Relaxed structures: NbRu

A uniaxial stress strained NbRu along [110]. Positive strain is tensile. The atoms and the rest of the lattice relaxed, so that the only stress is the imposed one.

NbRu (P4/mmm), unstable to distortion according to a learned potential, relaxed in PBEsol (GPAW):
{"group": "P4/mmm", "cell": {"a": 3.028, "c": 3.367}, "sites": [["Nb", "1a", 0, 0, 0], ["Ru", "1d", 0.5, 0.5, 0.5]]}

NbRu (P4/mmm), -2.4% uniaxial strain along [110], relaxed in PBEsol (GPAW):
{"group": "Cmmm", "cell": {"a": 4.179, "b": 4.331, "c": 3.395}, "sites": [["Nb", "2a", 0, 0, 0], ["Ru", "2c", 0, 0.5, 0.5]]}

NbRu (P4/mmm), -1.2% uniaxial strain along [110], relaxed in PBEsol (GPAW):
{"group": "Cmmm", "cell": {"a": 4.23, "b": 4.307, "c": 3.38}, "sites": [["Nb", "2a", 0, 0, 0], ["Ru", "2c", 0, 0.5, 0.5]]}

NbRu (P4/mmm), +1.2% uniaxial strain along [110], relaxed in PBEsol (GPAW):
{"group": "Cmmm", "cell": {"a": 4.257, "b": 4.333, "c": 3.355}, "sites": [["Nb", "2a", 0, 0, 0], ["Ru", "2c", 0, 0.5, 0.5]]}

NbRu (P4/mmm), +2.4% uniaxial strain along [110], relaxed in PBEsol (GPAW):
{"group": "Cmmm", "cell": {"a": 4.236, "b": 4.385, "c": 3.343}, "sites": [["Nb", "2a", 0, 0, 0], ["Ru", "2c", 0, 0.5, 0.5]]}

NbRu (P4/mmm), +2.4% uniaxial strain along [110], other dimensions held, relaxed in PBEsol (GPAW):
{"group": "Cmmm", "cell": {"a": 4.282, "b": 4.385, "c": 3.367}, "sites": [["Nb", "2a", 0, 0, 0], ["Ru", "2c", 0, 0.5, 0.5]]}
